Relaxed structures: AlCu

In AlCu, one Al atom in 16 was replaced by Ni or Ag. All runs used one cell of 32 atoms, in which the atoms and the lattice relaxed.

Ni substituting for Al in AlCu (P4/mmm), 1 in 16, relaxed in PBE (VASP):
{"group": "I4/mmm", "cell": {"a": 8.117, "c": 12.871}, "sites": [["Al", "2b", 0, 0, 0.5], ["Al", "4c", 0, 0.5, 0], ["Al", "4d", 0, 0.5, 0.25], ["Al", "4e", 0, 0, 0.2487], ["Al", "8f", 0.25, 0.25, 0.25], ["Al", "8h", 0.2387, 0.2387, 0], ["Cu", "16n", 0, 0.25, 0.1274], ["Cu", "16n", 0, 0.2503, 0.3775], ["Ni", "2a", 0, 0, 0]]}

Ag substituting for Al in AlCu (P4/mmm), 1 in 16, relaxed in PBE (VASP):
{"group": "I4/mmm", "cell": {"a": 8.323, "c": 12.461}, "sites": [["Ag", "2a", 0, 0, 0], ["Al", "2b", 0, 0, 0.5], ["Al", "4c", 0, 0.5, 0], ["Al", "4d", 0, 0.5, 0.25], ["Al", "4e", 0, 0, 0.2463], ["Al", "8f", 0.25, 0.25, 0.25], ["Al", "8h", 0.2471, 0.2471, 0], ["Cu", "16n", 0, 0.2496, 0.3751], ["Cu", "16n", 0, 0.2586, 0.1285]]}
